Relaxed structures: V3Ir

In V3Ir, every Ir atom was replaced by Ni or Ga. Each began in the structure of V3Ir, and the atoms and the lattice relaxed within its symmetry.

V3Ir (Pm-3n), relaxed in rVV10 (VASP):
{"group": "Pm-3n", "cell": {"a": 4.813}, "sites": [["Ir", "2a", 0, 0, 0], ["V", "6c", 0, 0.5, 0.25]]}

V3Ni (Pm-3n), relaxed in PBEsol (GPAW):
{"group": "Pm-3n", "cell": {"a": 4.621}, "sites": [["Ni", "2a", 0, 0, 0], ["V", "6c", 0, 0.5, 0.25]]}

V3Ni (Pm-3n), relaxed in rVV10 (VASP):
{"group": "Pm-3n", "cell": {"a": 4.689}, "sites": [["Ni", "2a", 0, 0, 0], ["V", "6c", 0, 0.5, 0.25]]}

V3Ga (Pm-3n), spin-polarized, relaxed in PBEsol (GPAW):
{"group": "Pm-3n", "cell": {"a": 4.741}, "sites": [["Ga", "2a", 0, 0, 0], ["V", "6c", 0, 0.5, 0.25]]}

V3Ga (Pm-3n), spin-polarized, relaxed in rVV10 (VASP):
{"group": "Pm-3n", "cell": {"a": 4.801}, "sites": [["Ga", "2a", 0, 0, 0], ["V", "6c", 0, 0.5, 0.25]]}

V3Ni (Pm-3n), held on the lattice of V3Ir, spin-polarized, relaxed in PBEsol (GPAW):
{"group": "Pm-3n", "cell": {"a": 4.739}, "sites": [["Ni", "2a", 0, 0, 0], ["V", "6c", 0, 0.5, 0.25]]}

V3Ni (Pm-3n), held on the lattice of V3Ir, spin-polarized, relaxed in rVV10 (VASP):
{"group": "Pm-3n", "cell": {"a": 4.813}, "sites": [["Ni", "2a", 0, 0, 0], ["V", "6c", 0, 0.5, 0.25]]}
